Relaxed structures: YSc2In2N5

The Y and In atoms of YSc2In2N5 were arranged in different patterns on the sites that they share. All patterns used one cell of 20 atoms with 6 of these sites, and the atoms and the lattice relaxed.

YSc2In2N5 (I4mm), relaxed in r2SCAN (VASP):
{"group": "I4mm", "cell": {"a": 3.3, "c": 23.271}, "sites": [["In", "2a", 0, 0, 0.3998], ["In", "2a", 0, 0, 0.5965], ["N", "2a", 0, 0, 0.0958], ["N", "2a", 0, 0, 0.3023], ["N", "2a", 0, 0, 0.4988], ["N", "2a", 0, 0, 0.7052], ["N", "2a", 0, 0, 0.901], ["Sc", "2a", 0, 0, 0.8031], ["Sc", "2a", 0, 0, 0.9974], ["Y", "2a", 0, 0, 0.2001]]}

YSc2In2N5 (Cmcm), relaxed in PBE (VASP):
{"group": "Cmcm", "cell": {"a": 4.689, "b": 23.373, "c": 4.696}, "sites": [["In", "4c", 0, 0.0524, 0.25], ["In", "4c", 0, 0.2506, 0.25], ["N", "4c", 0, 0.0544, 0.75], ["N", "4c", 0, 0.1519, 0.25], ["N", "4c", 0, 0.2498, 0.75], ["N", "4c", 0, 0.3487, 0.25], ["N", "4c", 0, 0.4458, 0.75], ["Sc", "4c", 0, 0.1527, 0.75], ["Sc", "4c", 0, 0.3472, 0.75], ["Y", "4c", 0, 0.4485, 0.25]]}

YSc2In2N5 (Cmmm), relaxed in PBE (VASP):
{"group": "Cmmm", "cell": {"a": 4.697, "b": 23.374, "c": 4.688}, "sites": [["In", "2b", 0, 0.5, 0], ["In", "2d", 0, 0, 0.5], ["In", "4j", 0, 0.1977, 0.5], ["N", "2a", 0, 0, 0], ["N", "2c", 0, 0.5, 0.5], ["N", "4i", 0, 0.1959, 0], ["N", "4i", 0, 0.4014, 0], ["N", "4j", 0, 0.0982, 0.5], ["N", "4j", 0, 0.3044, 0.5], ["Sc", "4i", 0, 0.0972, 0], ["Sc", "4j", 0, 0.4028, 0.5], ["Y", "4i", 0, 0.3016, 0]]}

YSc2In2N5 (I4/mmm), relaxed in r2SCAN (VASP):
{"group": "I4/mmm", "cell": {"a": 3.31, "c": 23.108}, "sites": [["In", "4e", 0, 0, 0.2003], ["N", "2b", 0, 0, 0.5], ["N", "4e", 0, 0, 0.1018], ["N", "4e", 0, 0, 0.2999], ["Sc", "4e", 0, 0, 0.3968], ["Y", "2a", 0, 0, 0]]}

YSc2In2N5 (I4/mmm), relaxed in PBE (VASP):
{"group": "I4/mmm", "cell": {"a": 3.326, "c": 23.229}, "sites": [["In", "4e", 0, 0, 0.2001], ["N", "2b", 0, 0, 0.5], ["N", "4e", 0, 0, 0.1012], ["N", "4e", 0, 0, 0.3003], ["Sc", "4e", 0, 0, 0.3973], ["Y", "2a", 0, 0, 0]]}
